Relaxed structures: LaYAl2O6

In LaYAl2O6, every Y atom was replaced by Ti, Lu or Bi. Each began in the structure of LaYAl2O6, and the atoms and the lattice relaxed within its symmetry.

LaYAl2O6 (P4/mmm), unstable to distortion according to a learned potential, relaxed in AM05 (Quantum ESPRESSO):
{"group": "P4/mmm", "cell": {"a": 3.732, "c": 7.46}, "sites": [["Al", "2g", 0, 0, 0.2546], ["La", "1c", 0.5, 0.5, 0], ["O", "1a", 0, 0, 0], ["O", "1b", 0, 0, 0.5], ["O", "4i", 0, 0.5, 0.2571], ["Y", "1d", 0.5, 0.5, 0.5]]}

LaTiAl2O6 (P4/mmm), spin-polarized, unstable to distortion according to a learned potential, relaxed in r2SCAN (VASP):
{"group": "P4/mmm", "cell": {"a": 3.709, "c": 7.309}, "sites": [["Al", "2g", 0, 0, 0.2595], ["La", "1c", 0.5, 0.5, 0], ["O", "1a", 0, 0, 0], ["O", "1b", 0, 0, 0.5], ["O", "4i", 0, 0.5, 0.2639], ["Ti", "1d", 0.5, 0.5, 0.5]]}

LaTiAl2O6 (P4/mmm), spin-polarized, unstable to distortion according to a learned potential, relaxed in PBEsol (VASP):
{"group": "P4/mmm", "cell": {"a": 3.699, "c": 7.303}, "sites": [["Al", "2g", 0, 0, 0.2589], ["La", "1c", 0.5, 0.5, 0], ["O", "1a", 0, 0, 0], ["O", "1b", 0, 0, 0.5], ["O", "4i", 0, 0.5, 0.2633], ["Ti", "1d", 0.5, 0.5, 0.5]]}

LaBiAl2O6 (P4/mmm), unstable to distortion according to a learned potential, relaxed in AM05 (Quantum ESPRESSO):
{"group": "P4/mmm", "cell": {"a": 3.771, "c": 7.532}, "sites": [["Al", "2g", 0, 0, 0.2514], ["Bi", "1d", 0.5, 0.5, 0.5], ["La", "1c", 0.5, 0.5, 0], ["O", "1a", 0, 0, 0], ["O", "1b", 0, 0, 0.5], ["O", "4i", 0, 0.5, 0.2497]]}

LaTiAl2O6 (P4/mmm), held on the lattice of LaYAl2O6, spin-polarized, relaxed in r2SCAN (VASP):
{"group": "P4/mmm", "cell": {"a": 3.734, "c": 7.466}, "sites": [["Al", "2g", 0, 0, 0.2609], ["La", "1c", 0.5, 0.5, 0], ["O", "1a", 0, 0, 0], ["O", "1b", 0, 0, 0.5], ["O", "4i", 0, 0.5, 0.2638], ["Ti", "1d", 0.5, 0.5, 0.5]]}

LaTiAl2O6 (P4/mmm), held on the lattice of LaYAl2O6, spin-polarized, relaxed in PBEsol (VASP):
{"group": "P4/mmm", "cell": {"a": 3.725, "c": 7.447}, "sites": [["Al", "2g", 0, 0, 0.2601], ["La", "1c", 0.5, 0.5, 0], ["O", "1a", 0, 0, 0], ["O", "1b", 0, 0, 0.5], ["O", "4i", 0, 0.5, 0.2629], ["Ti", "1d", 0.5, 0.5, 0.5]]}
